Relaxed structures: HfTiGe2Si2

Films of HfTiGe2Si2 with (110) faces were cut to different thicknesses. Each has the bulk's composition, and bare surfaces. Indices refer to the conventional cell of the ordered crystal (F222). The in-plane lattice was held at the bulk's, and all atoms relaxed.

The (110) surface of HfTiGe2Si2 (F222), 4.4 Å film, relaxed in PBE (GPAW):
12
Lattice="5.0156 0 0 0 8.8831 0 0 0 16.6079" pbc="T T F"
Ge 0.245 3.758 6.807
Ge 2.63 1.458 6.866
Si 3.653 5.579 7.213
Si 1.078 8.466 7.187
Hf 1.216 6.072 8.137
Ti 3.627 7.979 8.064
Hf 4.99 1.63 8.471
Ti 2.578 3.537 8.544
Si 2.553 1.137 9.395
Si 0.111 4.024 9.421
Ge 3.575 5.9 9.742
Ge 0.945 8.199 9.801

The (110) surface of HfTiGe2Si2 (F222), 6.6 Å film, relaxed in PBE (GPAW):
18
Lattice="5.0156 0 0 0 8.8831 0 0 0 18.792" pbc="T T F"
Ge 4.914 2.043 6.301
Si 2.364 4.577 6.394
Ge 3.767 6.24 7.618
Si 0.322 4.267 7.684
Si 1.221 0.416 7.841
Ge 2.687 2.408 7.78
Hf 1.278 6.762 8.244
Ti 3.767 8.793 8.243
Hf 4.973 2.34 9.396
Ti 2.465 4.375 9.396
Hf 3.651 6.762 10.548
Ti 1.163 8.793 10.549
Si 3.709 0.416 10.951
Ge 2.243 2.408 11.012
Si 4.608 4.267 11.108
Ge 1.163 6.24 11.174
Si 2.565 4.577 12.398
Ge 0.016 2.043 12.491
